Tetragonal Pd3PtGeSi3 from first principles

Pd3PtGeSi3 was built from Ru3PtGeSi3 (P4mm; itself made from RuSi by substitution) by replacing Ru by Pd.

Method
Our DFT code relaxed the cell in r2SCAN, with our DFT code's soft PAW datasets, plane waves to 500 eV, Gaussian smearing of 0.1 eV. A copy was also relaxed with the hybrid HSE06 (our DFT code), PBEsol (our DFT code) and the machine-learned potential PET-MAD-S 1.6.

Computing times, on virtual CPUs of a shared Intel Xeon server
Method | k-points | One run
r2SCAN (our DFT code) | 12×12×3 | 2.1 min on 1 CPU
r2SCAN (VASP) | 12×12×3 | not given
PBEsol (our DFT code) | 12×12×3 | 66 s on 1 CPU
r2SCAN+SOC (our DFT code) | 12×12×3 | 3.6 min on 2 CPUs
HSE06 (our DFT code) | 10×10×3 | 90 s on 6 CPUs
PET-MAD-S 1.6 | n/a | under 1 s on 1 CPU
One run is the wall time to compute the 8-atom cell from scratch, at fixed geometry with those k-points, plus any analysis of its bands, orbitals and charges, which differs between methods.

A machine-learned potential finds that this structure, once disturbed, distorts and gains at least 151 meV per atom. HSE06 tends to make a metal's bands too wide and its moments too large, so a GGA is often nearer to measurement. The density of states is a broadened average over interpolated bands, and can be 20% or more from the value at the Fermi level itself.

Properties
Property | r2SCAN | HSE06 | PBEsol | PET-MAD-S 1.6
Formation energy (eV/atom) | −0.198 | −0.355 | −0.352 | −0.215
Volume per atom (Å³) | 14.75 | 14.65 | 14.45 | 14.70
Density of states at E_F (states/eV per atom) | 0.33 | 0.29 | 0.35 | n/a

It has no band gap in r2SCAN. It has none in HSE06 either.

Stability
At 0 K, PET-MAD-S 1.6 finds almost no stiffness against one strain.

Structure
The crystal is tetragonal, P4mm (No. 99), with a = 2.985 Å, c = 13.241 Å. Its sites are Si 1b (1/2, 1/2, 0.1266), 1b (1/2, 1/2, 0.3655), 1b (1/2, 1/2, 0.8851); Ge 1b (1/2, 1/2, 0.6248); Pd 1a (0, 0, 0.0059), 1a (0, 0, 0.4679), 1a (0, 0, 0.7839); Pt 1a (0, 0, 0.2403).